Relaxed structures: La2Cu2Ga

In La2Cu2Ga, one Cu atom in 14 was replaced by Zn, Ag or Au. All runs used one cell of 35 atoms, in which the atoms and the lattice relaxed.

La2Cu2Ga (C2/m), relaxed in PBEsol:
{"group": "C2/m", "cell": {"a": 6.929, "b": 9.029, "c": 4.287, "beta": 128.22}, "sites": [["Cu", "4i", 0.239, 0.5, 0.7391], ["Ga", "2c", 0, 0, 0.5], ["La", "4g", 0, 0.3011, 0]]}

Zn substituting for Cu in La2Cu2Ga (C2/m), 1 in 14, relaxed in r2SCAN:
35
Lattice="0 0 -9.2588 2.1645 8.2682 -4.6294 8.6589 -5.5124 0" pbc="T T T"
La 4.333 5.514 -12.145
La 2.207 2.776 -11.084
La 6.467 2.767 -11.054
La 10.801 2.759 -11.112
Cu 8.695 -4.069 -9.259
Cu 4.349 -1.416 -9.259
Cu 8.677 -1.416 -9.259
Ga 2.163 0.011 -9.259
Ga 6.502 0 -9.259
Cu 4.328 1.415 -9.259
Cu 8.652 1.427 -9.259
Cu 4.327 4.119 -9.259
Cu 8.663 4.097 -9.259
Ga 2.141 5.516 -9.259
La 6.527 -2.771 -7.47
La 6.467 2.767 -7.463
La 2.207 2.776 -7.434
La 10.801 2.759 -7.406
La 4.365 0 -6.465
La 8.592 -0.009 -6.439
La 4.333 5.514 -6.373
Ga 4.347 -2.764 -4.629
Ga 8.656 -2.769 -4.629
Zn 2.162 -1.352 -4.629
Cu 6.484 -1.377 -4.629
Cu 2.164 1.353 -4.629
Cu 6.485 1.363 -4.629
Ga 4.322 2.74 -4.629
Ga 8.669 2.75 -4.629
Cu 6.512 4.145 -4.629
Cu 2.133 4.177 -4.629
Cu 2.137 6.825 -4.629
La 4.365 0 -2.794
La 8.592 -0.009 -2.82
La 6.527 -2.771 -1.789

Zn substituting for Cu in La2Cu2Ga (C2/m), 1 in 14, relaxed in PBEsol:
35
Lattice="0 0 -9.0737 2.1393 8.1823 -4.5369 8.5663 -5.4573 0" pbc="T T T"
La 4.281 5.439 -11.87
La 2.161 2.738 -10.874
La 6.413 2.731 -10.862
La 10.681 2.736 -10.911
Cu 8.578 -4.015 -9.074
Cu 4.294 -1.433 -9.074
Cu 8.568 -1.425 -9.074
Ga 2.14 0.005 -9.074
Ga 6.428 -0.002 -9.074
Cu 4.282 1.426 -9.074
Cu 8.563 1.427 -9.074
Cu 4.282 4.04 -9.074
Cu 8.566 4.031 -9.074
Ga 2.124 5.454 -9.074
La 6.433 -2.734 -7.279
La 2.161 2.738 -7.274
La 6.413 2.731 -7.285
La 10.681 2.736 -7.236
La 4.309 0.006 -6.368
La 8.543 -0.007 -6.34
La 4.281 5.439 -6.277
Ga 4.298 -2.733 -4.537
Ga 8.557 -2.735 -4.537
Zn 2.138 -1.3 -4.537
Cu 6.42 -1.309 -4.537
Cu 2.138 1.33 -4.537
Cu 6.428 1.313 -4.537
Ga 4.282 2.706 -4.537
Ga 8.572 2.723 -4.537
Cu 2.119 4.136 -4.537
Cu 6.436 4.124 -4.537
Cu 2.127 6.742 -4.537
La 4.309 0.006 -2.706
La 8.543 -0.007 -2.734
La 6.433 -2.734 -1.795

Ag substituting for Cu in La2Cu2Ga (C2/m), 1 in 14, relaxed in r2SCAN:
35
Lattice="0 0 -9.2057 2.179 8.3283 -4.6029 8.7014 -5.5483 0" pbc="T T T"
La 4.387 5.521 -11.989
La 10.779 2.82 -11.113
La 2.194 2.759 -10.978
La 6.692 2.777 -10.957
Cu 8.643 -4.021 -9.206
Cu 8.645 -1.477 -9.206
Cu 4.256 -1.315 -9.206
Ga 2.119 0.008 -9.206
Ga 6.544 0.005 -9.206
Cu 8.779 1.395 -9.206
Cu 4.398 1.461 -9.206
Cu 4.393 4.071 -9.206
Ga 2.136 5.497 -9.206
La 6.31 -2.766 -7.463
La 6.692 2.777 -7.454
La 2.194 2.759 -7.434
La 10.779 2.82 -7.299
La 8.689 -0.066 -6.413
La 4.479 0.075 -6.419
La 4.387 5.521 -6.423
Cu 6.586 -4.117 -4.603
Ga 4.384 -2.794 -4.603
Ga 8.711 -2.782 -4.603
Cu 6.54 -1.397 -4.603
Ag 2.159 -1.22 -4.603
Cu 6.58 1.388 -4.603
Cu 2.176 1.455 -4.603
Ga 4.34 2.764 -4.603
Ga 8.738 2.758 -4.603
Cu 6.467 4.066 -4.603
Cu 2.183 4.171 -4.603
Cu 2.182 6.78 -4.603
La 8.689 -0.066 -2.793
La 4.479 0.075 -2.787
La 6.31 -2.766 -1.742

Ag substituting for Cu in La2Cu2Ga (C2/m), 1 in 14, relaxed in PBEsol:
35
Lattice="0 0 -9.0369 2.1554 8.2093 -4.5185 8.6142 -5.4709 0" pbc="T T T"
La 4.304 5.443 -11.786
La 10.696 2.762 -10.889
La 2.159 2.725 -10.823
La 6.475 2.744 -10.817
Cu 8.607 -4.021 -9.037
Cu 4.289 -1.446 -9.037
Cu 8.597 -1.449 -9.037
Ga 2.149 -0.007 -9.037
Ga 6.467 -0.001 -9.037
Cu 8.618 1.434 -9.037
Cu 4.312 1.453 -9.037
Cu 8.628 4.046 -9.037
Cu 4.308 4.055 -9.037
Ga 2.095 5.439 -9.037
La 6.428 -2.733 -7.262
La 2.159 2.725 -7.25
La 6.475 2.744 -7.257
La 10.696 2.762 -7.185
La 4.396 0.036 -6.358
La 8.62 -0.017 -6.318
La 4.304 5.443 -6.288
Ga 4.367 -2.76 -4.518
Ga 8.593 -2.741 -4.518
Cu 6.474 -1.3 -4.518
Ag 2.154 -1.243 -4.518
Cu 6.489 1.321 -4.518
Cu 2.157 1.407 -4.518
Ga 4.325 2.72 -4.518
Ga 8.622 2.731 -4.518
Cu 2.148 4.128 -4.518
Cu 6.456 4.136 -4.518
Cu 2.151 6.731 -4.518
La 4.396 0.036 -2.679
La 8.62 -0.017 -2.719
La 6.428 -2.733 -1.775

Au substituting for Cu in La2Cu2Ga (C2/m), 1 in 14, relaxed in r2SCAN:
35
Lattice="0 0 -9.1847 2.1775 8.3306 -4.5924 8.6984 -5.5506 0" pbc="T T T"
La 4.351 5.545 -11.944
La 2.193 2.77 -10.972
La 6.569 2.766 -10.979
La 10.801 2.805 -11.044
Cu 8.683 -4.08 -9.185
Cu 8.669 -1.474 -9.185
Cu 4.304 -1.419 -9.185
Ga 2.157 -0.004 -9.185
Ga 6.531 -0.007 -9.185
Cu 4.364 1.431 -9.185
Cu 8.713 1.419 -9.185
Cu 4.369 4.09 -9.185
Cu 8.72 4.123 -9.185
Ga 2.124 5.509 -9.185
Ga 6.578 5.518 -9.185
La 6.444 -2.775 -7.407
La 2.193 2.77 -7.398
La 6.569 2.766 -7.391
La 10.801 2.805 -7.325
La 4.432 0.038 -6.409
La 8.716 -0.032 -6.401
La 4.351 5.545 -6.425
Ga 8.677 -2.778 -4.592
Cu 6.539 -1.355 -4.592
Au 2.165 -1.188 -4.592
Cu 6.564 1.353 -4.592
Cu 2.176 1.482 -4.592
Ga 4.372 2.778 -4.592
Ga 8.712 2.767 -4.592
Cu 2.185 4.176 -4.592
Cu 6.497 4.182 -4.592
Cu 2.186 6.838 -4.592
La 4.432 0.038 -2.776
La 8.716 -0.032 -2.783
La 6.444 -2.775 -1.777

Au substituting for Cu in La2Cu2Ga (C2/m), 1 in 14, relaxed in PBEsol:
35
Lattice="0 0 -9.0325 2.1516 8.2236 -4.5163 8.599 -5.4805 0" pbc="T T T"
La 4.302 5.463 -11.755
La 10.702 2.761 -10.874
La 2.152 2.739 -10.812
La 6.473 2.735 -10.821
Cu 8.59 -4.029 -9.032
Cu 8.571 -1.453 -9.032
Cu 4.279 -1.442 -9.032
Ga 2.144 -0.007 -9.032
Ga 6.45 -0.003 -9.032
Cu 8.604 1.428 -9.033
Cu 4.305 1.453 -9.032
Cu 8.62 4.037 -9.033
Cu 4.31 4.051 -9.032
Ga 2.093 5.443 -9.032
La 6.413 -2.74 -7.253
La 2.152 2.739 -7.253
La 6.473 2.735 -7.244
La 10.702 2.761 -7.191
La 4.357 0.035 -6.338
La 8.603 -0.017 -6.312
La 4.302 5.463 -6.31
Ga 4.361 -2.778 -4.516
Ga 8.574 -2.743 -4.516
Cu 6.456 -1.305 -4.516
Au 2.15 -1.21 -4.516
Cu 6.472 1.314 -4.516
Cu 2.149 1.434 -4.516
Ga 4.322 2.735 -4.516
Ga 8.608 2.732 -4.516
Cu 2.15 4.135 -4.516
Cu 6.445 4.153 -4.516
Cu 2.154 6.741 -4.516
La 4.357 0.035 -2.694
La 8.603 -0.017 -2.721
La 6.413 -2.74 -1.78
